Relaxed structures: Co9Ag7

The amount of Ni in Co9Ag7 was varied, by putting it in place of one Co atom (site 8 of 9) in cells of 48 and 16 atoms. In each cell the atoms and the lattice relaxed.

Co9Ag7 (P3m1), spin-polarized, relaxed in HSE06 (doubtful):
{"group": "P3m1", "cell": {"a": 2.808, "c": 35.15}, "sites": [["Ag", "1a", 0, 0, 0.0787], ["Ag", "1a", 0, 0, 0.3493], ["Ag", "1a", 0, 0, 0.6029], ["Ag", "1a", 0, 0, 0.8409], ["Ag", "1c", "2/3", "1/3", 0.1489], ["Ag", "1c", "2/3", "1/3", 0.2782], ["Ag", "1c", "2/3", "1/3", 0.4198], ["Co", "1a", 0, 0, 0.2127], ["Co", "1a", 0, 0, 0.4855], ["Co", "1a", 0, 0, 0.7223], ["Co", "1a", 0, 0, 0.9603], ["Co", "1c", "2/3", "1/3", 0.0131], ["Co", "1c", "2/3", "1/3", 0.5372], ["Co", "1c", "2/3", "1/3", 0.6687], ["Co", "1c", "2/3", "1/3", 0.7752], ["Co", "1c", "2/3", "1/3", 0.9065]]}

Ni substituting for Co (site 8 of 9) in Co9Ag7 (P3m1), 3.7% Ni, spin-polarized, relaxed in PBEsol:
{"group": "P31m", "cell": {"a": 4.61, "c": 34.662}, "sites": [["Ag", "1a", 0, 0, 0.5784], ["Ag", "1a", 0, 0, 0.7225], ["Ag", "1a", 0, 0, 0.8515], ["Ag", "2b", "1/3", "2/3", 0.5784], ["Ag", "2b", "1/3", "2/3", 0.7226], ["Ag", "2b", "1/3", "2/3", 0.8514], ["Ag", "3c", 0, 0.3333, 0.3958], ["Ag", "3c", 0, 0.3333, 0.6505], ["Ag", "3c", 0, 0.3334, 0.9235], ["Ag", "3c", 0, 0.3334, 0.1595], ["Co", "1a", 0, 0, 0.2245], ["Co", "1a", 0, 0, 0.3307], ["Co", "1a", 0, 0, 0.4611], ["Co", "1a", 0, 0, 0.9884], ["Co", "2b", "1/3", "2/3", 0.0942], ["Co", "2b", "1/3", "2/3", 0.2244], ["Co", "2b", "1/3", "2/3", 0.3308], ["Co", "2b", "1/3", "2/3", 0.4611], ["Co", "2b", "1/3", "2/3", 0.9885], ["Co", "3c", 0, 0.333, 0.787], ["Co", "3c", 0, 0.3333, 0.5131], ["Co", "3c", 0, 0.3337, 0.2776], ["Co", "3c", 0, 0.3344, 0.0414], ["Ni", "1a", 0, 0, 0.0956]]}

Ni substituting for Co (site 8 of 9) in Co9Ag7 (P3m1), 11.1% Ni, spin-polarized, relaxed in PBEsol:
16
Lattice="2.6654 0 0 -1.3327 2.3083 0 0 0 34.6251" pbc="T T T"
Co 1.333 0.769 0.402
Ag 0 0 2.655
Ag 1.333 0.769 5.149
Co 0 0 7.381
Ag 1.333 0.769 9.614
Ag 0 0 12.103
Ag 1.333 0.769 14.594
Co 0 0 16.854
Co 1.333 0.769 18.653
Ag 0 0 20.917
Co 1.333 0.769 23.171
Co 0 0 25.013
Co 1.333 0.769 26.854
Ag 0 0 29.104
Ni 1.333 0.769 31.334
Co 0 0 33.203
